Relaxed structures: FeNiB2

Films of FeNiB2 with (010) faces were cut to different thicknesses. Each has the bulk's composition, and bare surfaces. Indices refer to the conventional cell of the ordered crystal (Pmc21). The in-plane lattice was held at the bulk's, and all atoms relaxed.

FeNiB2 (Pmc21), relaxed in LDA (CP2K):
{"group": "Pmc2_1", "cell": {"a": 3.011, "b": 3.862, "c": 5.133}, "sites": [["B", "2a", 0, 0.3705, 0.5309], ["B", "2b", 0.5, 0.1213, 0.4667], ["Fe", "2a", 0, 0.1203, 0.1775], ["Ni", "2b", 0.5, 0.3745, 0.8249]]}

The (010) surface of FeNiB2 (Pmc21), 3.9 Å film, relaxed in PBEsol (GPAW) (doubtful):
8
Lattice="5.1968 0 0 0 3.0421 0 0 0 15.9251" pbc="T T F"
B 4.876 0 6.631
Ni 3.554 1.521 6.71
B 0.358 1.521 7.047
Fe 1.605 0 7.389
Fe 4.203 0 8.536
B 2.957 1.521 8.878
Ni 0.956 1.521 9.215
B 2.278 0 9.294

The (010) surface of FeNiB2 (Pmc21), 3.9 Å film, relaxed in LDA (CP2K) (doubtful):
8
Lattice="5.133 0 0 0 3.0105 0 0 0 15.9251" pbc="T T F"
B 4.806 0 6.668
Ni 3.512 1.505 6.736
B 0.355 1.505 7.074
Fe 1.594 0 7.384
Fe 4.16 0 8.541
B 2.921 1.505 8.851
Ni 0.945 1.505 9.19
B 2.24 0 9.257

The (010) surface of FeNiB2 (Pmc21), 7.8 Å film, relaxed in PBEsol (GPAW) (doubtful):
16
Lattice="5.1968 0 0 0 3.0421 0 0 0 19.8267" pbc="T T F"
B 4.998 0 6.623
Ni 3.637 1.521 6.613
B 0.355 1.521 7.166
Fe 1.679 0 7.472
Fe 4.154 0 8.494
B 2.776 1.521 8.463
B 2.331 0 9.424
Ni 0.857 1.521 9.372
B 4.929 0 10.403
Ni 3.455 1.521 10.455
Fe 1.556 0 11.333
B 0.178 1.521 11.364
Fe 4.277 0 12.354
B 2.953 1.521 12.66
B 2.4 0 13.204
Ni 1.039 1.521 13.214

The (010) surface of FeNiB2 (Pmc21), 7.8 Å film, relaxed in LDA (CP2K) (doubtful):
16
Lattice="5.133 0 0 0 3.0105 0 0 0 19.8267" pbc="T T F"
B 4.932 0 6.674
Ni 3.588 1.505 6.661
B 0.347 1.505 7.215
Fe 1.66 0 7.501
Fe 4.106 0 8.515
B 2.747 1.505 8.477
B 2.303 0 9.426
Ni 0.849 1.505 9.38
B 4.869 0 10.4
Ni 3.415 1.505 10.447
Fe 1.54 0 11.312
B 0.181 1.505 11.35
Fe 4.227 0 12.325
B 2.913 1.505 12.612
B 2.366 0 13.153
Ni 1.021 1.505 13.166

The (010) surface of FeNiB2 (Pmc21), 11.7 Å film, relaxed in PBEsol (GPAW) (doubtful):
24
Lattice="5.1968 0 0 0 3.0421 0 0 0 23.7283" pbc="T T F"
B 5.018 0 6.621
Ni 3.653 1.521 6.603
B 0.36 1.521 7.185
Fe 1.698 0 7.469
B 2.791 1.521 8.439
Fe 4.19 0 8.486
B 2.357 0 9.412
Ni 0.879 1.521 9.387
B 4.995 0 10.403
Ni 3.47 1.521 10.417
Fe 1.629 0 11.39
B 0.141 1.521 11.37
Fe 4.228 0 12.338
B 2.739 1.521 12.359
B 2.396 0 13.325
Ni 0.872 1.521 13.312
B 4.955 0 14.316
Ni 3.477 1.521 14.341
Fe 1.592 0 15.242
B 0.193 1.521 15.29
Fe 4.296 0 16.259
B 2.959 1.521 16.544
B 2.419 0 17.108
Ni 1.054 1.521 17.125

The (010) surface of FeNiB2 (Pmc21), 11.7 Å film, relaxed in LDA (CP2K) (doubtful):
24
Lattice="5.133 0 0 0 3.0105 0 0 0 23.7283" pbc="T T F"
B 4.952 0 6.694
Ni 3.604 1.505 6.674
B 0.353 1.505 7.256
Fe 1.679 0 7.524
Fe 4.141 0 8.531
B 2.761 1.505 8.476
B 2.328 0 9.44
Ni 0.869 1.505 9.419
B 4.936 0 10.423
Ni 3.427 1.505 10.435
Fe 1.61 0 11.397
B 0.14 1.505 11.379
Fe 4.177 0 12.332
B 2.706 1.505 12.349
B 2.37 0 13.305
Ni 0.86 1.505 13.294
B 4.894 0 14.289
Ni 3.435 1.505 14.31
Fe 1.575 0 15.197
B 0.195 1.505 15.252
Fe 4.245 0 16.205
B 2.919 1.505 16.473
B 2.385 0 17.034
Ni 1.037 1.505 17.054
